Crystal record: Ba3LaAg4 (P4/mmm)

The starting structure is a calculated one from the Alexandria database (agm005989066).

We optimised the atoms and lattice with plane-wave r2SCAN in our DFT code, keeping the symmetry. We then ran the hybrid HSE06 (our DFT code) on the result. For comparison we relaxed it with PBEsol (our DFT code) and the machine-learned potential MACE-MPA-0.

Computing times, on virtual CPUs of a shared AMD EPYC server
Method | k-points | One run
r2SCAN (our DFT code) | 10×10×3 | 68 s on 1 CPU
r2SCAN (VASP) | 10×10×3 | not given
PBEsol (our DFT code) | 10×10×3 | 49 s on 1 CPU
HSE06 (our DFT code) | 10×10×3 | 46 s on 12 CPUs
HISS (our DFT code) | 10×10×3 | 52 s on 12 CPUs
MACE-MPA-0 | n/a | under 1 s on 1 CPU
One run is the wall time to compute the 8-atom cell from scratch, at fixed geometry with those k-points, plus any analysis of its bands, orbitals and charges, which differs between methods.

HSE06 tends to make a metal's bands too wide and its moments too large, so a GGA is often nearer to measurement. The density of states is a broadened average over interpolated bands, and can be 20% or more from the value at the Fermi level itself.

The crystal is tetragonal (P4/mmm). Its primitive cell in extended XYZ format, in Å:
8
Lattice="3.9994 0 0 0 3.9994 0 0 0 16.166" pbc="T T T"
Ag 2 2 2.038
Ag 2 2 14.128
Ag 2 2 6.494
Ag 2 2 9.672
Ba 0 0 0
Ba 0 0 4.147
Ba 0 0 12.019
La 0 0 8.083

Property | r2SCAN | HSE06 | PBEsol | MACE-MPA-0
Formation energy (eV/atom) | −0.233 | n/a | −0.204 | −0.249
Volume per atom (Å³) | 32.32 | n/a | 30.52 | 33.35
Bulk modulus (GPa) | n/a | n/a | 32 | 25
Density of states at E_F (states/eV per atom) | 0.93 | 0.84 | 0.94 | n/a
Shear modulus (GPa) | n/a | n/a | 14 | 13
Debye temperature from elasticity (K) | n/a | n/a | 155 | 151
Highest phonon at Γ (cm⁻¹) | n/a | n/a | 106 | 88

It has no band gap in r2SCAN. It has none in HSE06 or HISS either.

At 0 K, PBEsol finds no imaginary vibration at the zone centre.